Relaxed structures: Cd6S5Se

In Cd6S5Se, every Cd atom was replaced by Mg, Zn, Hg or Pb. Each began in the structure of Cd6S5Se, and the atoms and the lattice relaxed within its symmetry.

Mg6S5Se (P3m1), relaxed in PBEsol (VASP):
{"group": "P3m1", "cell": {"a": 4.056, "c": 19.44}, "sites": [["Mg", "1a", 0, 0, 0.1632], ["Mg", "1a", 0, 0, 0.5079], ["Mg", "1a", 0, 0, 0.8355], ["Mg", "1b", "1/3", "2/3", 0.3271], ["Mg", "1b", "1/3", "2/3", 0.6716], ["Mg", "1b", "1/3", "2/3", 0.9993], ["S", "1a", 0, 0, 0.0371], ["S", "1a", 0, 0, 0.7094], ["S", "1b", "1/3", "2/3", 0.201], ["S", "1b", "1/3", "2/3", 0.5455], ["S", "1b", "1/3", "2/3", 0.8733], ["Se", "1a", 0, 0, 0.3751]]}

Hg6S5Se (P3m1), held on the lattice of Cd6S5Se, relaxed in PBEsol (VASP):
{"group": "P3m1", "cell": {"a": 4.158, "c": 20.326}, "sites": [["Hg", "1a", 0, 0, 0.163], ["Hg", "1a", 0, 0, 0.5063], ["Hg", "1a", 0, 0, 0.8347], ["Hg", "1b", "1/3", "2/3", 0.3264], ["Hg", "1b", "1/3", "2/3", 0.6705], ["Hg", "1b", "1/3", "2/3", 0.9988], ["S", "1a", 0, 0, 0.0383], ["S", "1a", 0, 0, 0.7097], ["S", "1b", "1/3", "2/3", 0.2027], ["S", "1b", "1/3", "2/3", 0.5454], ["S", "1b", "1/3", "2/3", 0.874], ["Se", "1a", 0, 0, 0.3764]]}
